SnNbMoS6 (P3m1)

This crystal was built from SnTaMoS6 (P3m1; itself made from SnS2 by substitution) by replacing Ta by Nb.

Structure relaxed by r2SCAN+rVV10 in the program VASP. Also run on that structure: the hybrid HSE06 (VASP).

Computing times, on virtual CPUs of a shared AMD EPYC server
Method | k-points | One run
r2SCAN+rVV10 (VASP) | 10×10×2 | not given
TPSS (VASP) | 10×10×2 | not given
HSE06 (VASP) | 10×10×2 | not given
PBEsol+DMFT (w2dynamics) | 12×12×2 | 21 min on 8 CPUs
One run is the wall time to compute the 9-atom cell from scratch, at fixed geometry with those k-points, plus any analysis of its bands, orbitals and charges, which differs between methods. HSE06 (VASP) takes its exact exchange from every second k-point along each axis. DMFT's k-points and times are for primitive cells, which can have fewer atoms, and one run covers its bands and all the iterations of its loop.

A machine-learned potential finds that this structure, once disturbed, distorts and gains at least 43 meV per atom. The formation energy's elemental references include the S8 molecule. HSE06 tends to make a metal's bands too wide and its moments too large, so a GGA is often nearer to measurement. The density of states is a broadened average over interpolated bands, and can be 20% or more from the value at the Fermi level itself.

data_SnNbMoS6
_symmetry_space_group_name_H-M 'P3m1'
_symmetry_Int_Tables_number 156
_cell_length_a 3.439
_cell_length_b 3.439
_cell_length_c 17.627
_cell_angle_alpha 90
_cell_angle_beta 90
_cell_angle_gamma 120
loop_
_atom_site_label
_atom_site_fract_x
_atom_site_fract_y
_atom_site_fract_z
S1 0.3333 0.6667 0.0891
S2 0.6667 0.3333 0.2545
S3 0.3333 0.6667 0.4181
S4 0.6667 0.3333 0.5771
S5 0.3333 0.6667 0.7471
S6 0.6667 0.3333 0.9141
Mo1 0 0 0.3362
Sn1 0 0 0.0016
Nb1 0 0 0.6622

Formation energy (eV/atom): r2SCAN+rVV10 gives −0.800
Volume per atom (Å³): r2SCAN+rVV10 gives 20.06
Density of states at E_F (states/eV per atom): r2SCAN+rVV10 gives 0.37, HSE06 gives 0.24

It has no band gap in r2SCAN+rVV10, and the states at the Fermi level are mainly Nb d, Mo d and S p. It has none in HSE06 either. Dynamical mean-field theory (PBEsol+DMFT in w2dynamics; U = 3.2 eV and J = 0.53 eV on Mo d; U = 3 eV and J = 0.48 eV on Nb d; a static U of 3 eV on S p) describes the paramagnet at 600 K. Such results depend on U and J, and some true Mott insulators stay metals. The paramagnet is a Fermi liquid. It has a mass enhancement of 1.2 and no large unscreened d moment.